Sc2In3Al2N7 (I4mm)

Sc2In3Al2N7 was derived from Sc2In3Ga2N7 (I4mm; itself made from ScN by substitution) by replacing Ga by Al.

The geometry is from r2SCAN (VASP, 520 eV cutoff) under symmetry constraints. Single-point runs followed with G0W0@r2SCAN (VASP). Values from PBEsol (VASP) follow a separate relaxation.

Computing times, on virtual CPUs of a shared Intel Xeon server
Method | k-points | One run
r2SCAN (VASP) | 10×10×10 | 3.6 min on 8 CPUs
PBEsol (VASP) | 10×10×10 | 2.3 min on 8 CPUs
r2SCAN-L (VASP) | 10×10×10 | 3.2 min on 6 CPUs
G0W0@r2SCAN (VASP) | 4×4×4 | 66 min on 16 CPUs
One run is the wall time to compute the 14-atom cell from scratch, at fixed geometry with those k-points, plus any analysis of its bands, orbitals and charges, which differs between methods.

A machine-learned potential finds that this structure, once disturbed, distorts and gains at least 21 meV per atom. The G0W0@r2SCAN gap is rough, as its basis and k-mesh aren't fully converged.

data_Sc2In3Al2N7
_symmetry_space_group_name_H-M 'I4mm'
_symmetry_Int_Tables_number 107
_cell_length_a 3.175
_cell_length_b 3.175
_cell_length_c 31.252
_cell_angle_alpha 90
_cell_angle_beta 90
_cell_angle_gamma 90
loop_
_atom_site_label
_atom_site_fract_x
_atom_site_fract_y
_atom_site_fract_z
N1 0 0 0.067
N2 0 0 0.6425
N3 0 0 0.2226
N4 0 0 0.7891
N5 0 0 0.36
N6 0 0 0.9281
N7 0 0 0.4941
Sc1 0 0 0.9946
Sc2 0 0 0.5668
Al1 0 0 0.2887
Al2 0 0 0.4275
In1 0 0 0.1421
In2 0 0 0.7185
In3 0 0 0.8585

Property | Method and value
Band gap (eV) | r2SCAN gives 0.36, G0W0@r2SCAN gives 1.15, PBEsol gives 0.00
Formation energy (eV/atom) | r2SCAN gives −0.867, PBEsol gives −0.781
Volume per atom (Å³) | r2SCAN gives 11.25, PBEsol gives 11.14
Harmonic-mean electron mass (m_e) | r2SCAN gives 0.304

In r2SCAN the valence edge is mainly N p; the conduction edge is mainly Sc d.

At 0 K, the machine-learned potential PET-OMat-S finds it unstable, with imaginary vibration at the zone centre (down to 220i cm⁻¹).